Tetragonal Ca3Fe4Ge4 from first principles

The starting structure is that of Ca3Ir4Si4 (I-43m), with Ir replaced by Fe, and Si replaced by Ge.

Method
VASP relaxed the atoms and the lattice in PBE, with PBE PAW potentials (Ca_pv, Fe_pv, Ge_d), a 520 eV cutoff, Gaussian smearing of 0.1 eV and 5×5×5 k-points along the computed cell's own vectors. The spins are collinear and spin–orbit coupling is left out, so no moment has an orbital part. An atom's moment is the part within a sphere round it, so the atoms' moments needn't add up to the cell's. In a test, such moments on V to Ni lay typically 0.2 to 0.4 μB from measured ordered moments. In a test, a search of spin orders like the one below ended with antiparallel spins for three in four known antiferromagnets, and with parallel ones for seven in eight ferromagnets.

Computing times, on virtual CPUs of a shared Intel Xeon server
Method | k-points | Work | Runs | Total CPU time
PBE (VASP) | 5×5×5 | 1 cell of 11 atoms, relaxed | 8 | 3.3 h
A total includes any relaxation, mostly from another method's geometry, and further runs for band edges, spin states, other properties or references, whose cells and meshes can differ.

The relaxed crystal lies within 0.1 Å of the higher symmetry I-43m. In a test of crystals so near a higher symmetry, about one in twenty had stopped over 1 meV per atom short of its minimum. The PBE formation energy is against the pure elements, each relaxed by the same method, and has no fitted corrections. In a test on known compounds, such values lay typically 0.05 eV per atom from measured enthalpies, and over 0.18 in one case of ten. It doesn't show whether the crystal is stable against other compounds.

Structure
The crystal is tetragonal (I-42m). Its 11-atom cell in POSCAR format:
Ca3Fe4Ge4
1.0
-3.7104 3.6954 3.6954
3.7104 -3.6954 3.6954
3.7104 3.6954 -3.6954
Ca Fe Ge
3 4 4
Direct
0.5 0 0.5
0.5 0.5 0
0 0.5 0.5
0 0.7595 0.992
0 0.992 0.7595
0.2326 0.2405 0.2405
0.7674 0.008 0.008
0 0.3908 0.9958
0.605 0.6092 0.6092
0 0.9958 0.3908
0.395 0.0042 0.0042

Spin moments in μB, in the same order of atoms:
PBE: 0.00 0.00 0.00 1.67 1.67 −1.67 −1.67 −0.02 0.02 −0.02 0.02

Results
Net spin moment of the 11-atom cell: PBE gives 0.00 μB
Formation energy: PBE gives −0.361 eV/atom
Volume: PBE gives 18.43 Å³ per atom

In PBE the state given has antiparallel spins that cancel, and no gap or one of under 0.1 eV. Its spins started with sizes of 3 μB on Fe. The crystal was first relaxed from a start with parallel spins, and two other patterns of signs were then tried at that geometry. The lower lay 14 meV per atom of Fe below the first state, so it was relaxed in its turn and is the one given. The first had parallel spins, with a net moment of 5.37 μB for this cell. An order that wasn't tried may lie lower. The relaxation kept the symmetry of the atoms and their starting spins. Any distortions of under 0.02 Å were then averaged out. The crystal started in the space group I-43m and ended in I-42m. That change may belong to this one state at 0 K, and need not be seen in a sample.